Tetragonal CsAuBr2I from first principles

This crystal was derived from CsAgBr2Cl (I4/mmm) by replacing Cl by I, then replacing Ag by Au.

How was it computed?
We optimised the atoms and lattice with plane-wave r2SCAN in VASP, keeping the symmetry. We then ran the hybrid HSE06 (Quantum ESPRESSO) on the result.

Computing times, on virtual CPUs of a shared Intel Xeon server
Method | k-points | One run
r2SCAN (VASP) | 5×5×5 | not given
r2SCAN (GPAW) | 5×5×5 | 14 min on 8 CPUs
SCAN (GPAW) | 5×5×5 | 15 min on 8 CPUs
HSE06 (Quantum ESPRESSO) | 3×3×3 | not given
B1WC (VASP) | 2×2×2 | not given
One run is the wall time to compute the 10-atom cell from scratch, at fixed geometry with those k-points, plus any analysis of its bands, orbitals and charges, which differs between methods. Semilocal runs correct the energies, forces and stresses of B1WC (VASP) for a coarse k-mesh, and a single run's time leaves them out.

The HSE06 k-mesh misses a band edge, which was reached by a step of 0.31 eV along the r2SCAN bands. Spin-orbit coupling is left out of the properties listed below, though the crystal holds I. The formation energy's elemental references include the Br2 molecule and the I2 molecule. A review of the runs doubts the band gap, volume per atom and formation energy from PBEsol+D3(BJ) (SIESTA), as this method may have relaxed the cell to another structure than the given one.

Where are the atoms?
The crystal is tetragonal (I4/mmm). Its primitive cell in JSON:
{"lattice_angstrom": [[-3.9756, 3.9756, 6.0204], [3.9756, -3.9756, 6.0204], [3.9756, 3.9756, -6.0204]], "species": ["I", "I", "Br", "Br", "Br", "Br", "Au", "Au", "Cs", "Cs"], "fractional": [[0.285, 0.285, 0.0], [0.715, 0.715, 0.0], [0.2215, 0.2215, 0.4431], [0.7785, 0.7785, 0.5569], [0.2215, 0.7785, 0.0], [0.7785, 0.2215, 0.0], [0.0, 0.0, 0.0], [0.5, 0.5, 0.0], [0.75, 0.25, 0.5], [0.25, 0.75, 0.5]]}

What does the calculation predict?
Property | r2SCAN | HSE06
Band gap (eV) | 0.89 | 1.38
Formation energy (eV/atom) | −1.087 | n/a
Volume per atom (Å³) | 38.06 | n/a
Bulk modulus (GPa) | 12 | n/a

In r2SCAN the gap is nearly direct; the valence edge is mainly Au d and Br p; the conduction edge is mainly Br p and Au d. In GPAW, r2SCAN gives a band gap of 0.76 eV. Local-orbital PBEsol+D3(BJ) in the program SIESTA disagrees on the band gap, giving 0.00 eV. PBEsol+D3(BJ) in the program GPAW disagrees on the band gap, giving 0.00 eV.

What is known of its stability?
At 0 K, GAM in the program VASP finds a vibration that is very soft or unstable.